Relaxed structures: CuNbO3

The crystal structure of CuNbO3 was changed from R-3c to R3c, Cc or R-3. The composition was held, and the atoms and the lattice relaxed within each structure's symmetry.

CuNbO3 (R-3c), unstable to distortion according to a learned potential, relaxed in r2SCAN (VASP):
{"group": "R-3c", "cell": {"a": 5.184, "c": 14.218}, "sites": [["Cu", "6a", 0, 0, 0.25], ["Nb", "6b", 0, 0, 0], ["O", "18e", 0, 0.3815, 0.75]]}

CuNbO3 (R3c), relaxed in r2SCAN (VASP):
{"group": "R3c", "cell": {"a": 5.197, "c": 14.237}, "sites": [["Cu", "6a", 0, 0, 0.2563], ["Nb", "6a", 0, 0, 0.4976], ["O", "18b", 0.0015, 0.3815, 0.2581]]}

CuNbO3 (Cc), relaxed in PBEsol (Quantum ESPRESSO):
{"group": "Cc", "cell": {"a": 8.766, "b": 5.204, "c": 5.447, "beta": 119.7}, "sites": [["Cu", "4a", 0.4772, 0.2274, 0.7302], ["Nb", "4a", 0.2619, 0.2275, 0.9762], ["O", "4a", 0.0044, 0.3624, 0.7411], ["O", "4a", 0.1737, 0.0745, 0.2321], ["O", "4a", 0.3042, 0.4523, 0.7331]]}
